MgZn5Te6 (R3)

This crystal was derived from MgZn5O6 (R3; itself made from ZnO by substitution) by replacing O by Te.

How was it computed?
GPAW relaxed the cell in PBEsol, with GPAW's PBE PAW data sets, plane waves to 800 eV, Gaussian smearing of 0.02 eV. That geometry also served for the hybrid HSE06 (VASP) and LAK (VASP). A copy was also relaxed with the machine-learned potential SevenNet-0.

Computing times, on virtual CPUs of a shared server
Method | k-points | One run
PBEsol (GPAW) | 4×4×4 | 3.2 min on 6 CPUs
LAK (VASP) | 4×4×4 | not given
HSE06 (VASP) | 2×2×2 | not given
SevenNet-0 | n/a | under 1 s on 1 CPU
One run is the wall time to compute the 12-atom cell from scratch, at fixed geometry with those k-points, plus any analysis of its bands, orbitals and charges, which differs between methods.

Spin-orbit coupling is left out of the properties listed below, though the crystal holds Te.

Where are the atoms?
Trigonal, R3 (No. 146, hexagonal axes), with a = 7.485 Å, c = 21.300 Å
Te 9b (0.3359, 0.3197, 0.0422), 3a (0, 0, 0.8762), 3a (0, 0, 0.5390), 3a (0, 0, 0.2037)
Mg 3a (0, 0, 0.3334)
Zn 9b (0.3366, 0.3325, 0.1657), 3a (0, 0, 0.0002), 3a (0, 0, 0.6630)

Mg has 4 Te at 2.76 Å; Zn has 4 Te at 2.61 to 2.65 Å.

What does the calculation predict?
Band gap (eV): PBEsol gives 1.31, HSE06 gives 2.30, LAK gives 2.16
Formation energy (eV/atom): PBEsol gives −0.458, SevenNet-0 gives −0.559
Volume per atom (Å³): PBEsol gives 28.70, SevenNet-0 gives 30.37
Bulk modulus (GPa): SevenNet-0 gives 41
Harmonic-mean electron mass (m_e): PBEsol gives 0.104
Harmonic-mean hole mass (m_e): PBEsol gives 0.25

In PBEsol the gap is direct; the valence edge is mainly Te p; the conduction edge is mainly Zn s and Te s.

What is known of its stability?
At 0 K, SevenNet-0 finds no imaginary vibration at the zone centre.